NbPb2S5Se (P3m1)

NbPb2S5Se was modelled from MoSn2S5Se (P3m1; itself made from SnS2 by substitution) by replacing Mo by Nb, then replacing Sn by Pb.

Method
Structure relaxed by r2SCAN+rVV10 in the program VASP. Also run on that structure: the hybrid HSE06 (VASP). Relaxed separately: rev-vdW-DF2 (VASP).

Computing times, on virtual CPUs of a shared AMD EPYC server
Method | k-points | One run
r2SCAN+rVV10 (VASP) | 10×10×2 | not given
rev-vdW-DF2 (VASP) | 10×10×2 | not given
r2SCAN+rVV10 (VASP, second run) | 10×10×2 | not given
r2SCAN-L (VASP) | 10×10×2 | not given
HSE06 (VASP) | 10×10×2 | not given
PBEsol+DMFT (w2dynamics) | 10×10×2 | 12 min on 8 CPUs
One run is the wall time to compute the 9-atom cell from scratch, at fixed geometry with those k-points, plus any analysis of its bands, orbitals and charges, which differs between methods. HSE06 (VASP) takes its exact exchange from every second k-point along each axis. DMFT's k-points and times are for primitive cells, which can have fewer atoms, and one run covers its bands and all the iterations of its loop.

The formation energy's elemental references include the S8 molecule. HSE06 tends to make a metal's bands too wide and its moments too large, so a GGA is often nearer to measurement. The density of states is a broadened average over interpolated bands, and can be 20% or more from the value at the Fermi level itself.

Structure
{"space_group": "P3m1 (No. 156)", "abc_angstrom": [3.685, 3.685, 17.756], "angles": [90, 90, 120], "sites": [["S", "1c", 0.6667, 0.3333, 0.0911], ["S", "1c", 0.6667, 0.3333, 0.4162], ["S", "1a", 0, 0, 0.5739], ["S", "1c", 0.6667, 0.3333, 0.7523], ["S", "1a", 0, 0, 0.9125], ["Se", "1a", 0, 0, 0.2501], ["Nb", "1b", 0.3333, 0.6667, 0.3394], ["Pb", "1b", 0.3333, 0.6667, 0.0013], ["Pb", "1b", 0.3333, 0.6667, 0.6633]]}

Properties
Property | r2SCAN+rVV10 | HSE06 | rev-vdW-DF2
Formation energy (eV/atom) | −0.418 | n/a | −0.351
Volume per atom (Å³) | 23.20 | n/a | 22.91
Density of states at E_F (states/eV per atom) | 0.35 | 0.21 | 0.37

It has no band gap in r2SCAN+rVV10. It has none in HSE06 either. Dynamical mean-field theory (PBEsol+DMFT in w2dynamics; U = 3 eV and J = 0.48 eV on Nb d; a static U of 3 eV on S p and 3 eV on Se p) describes the paramagnet at 600 K. Such results depend on U and J, and some true Mott insulators stay metals. The paramagnet is a Fermi liquid. It has a mass enhancement of 1.2 and no large unscreened d moment.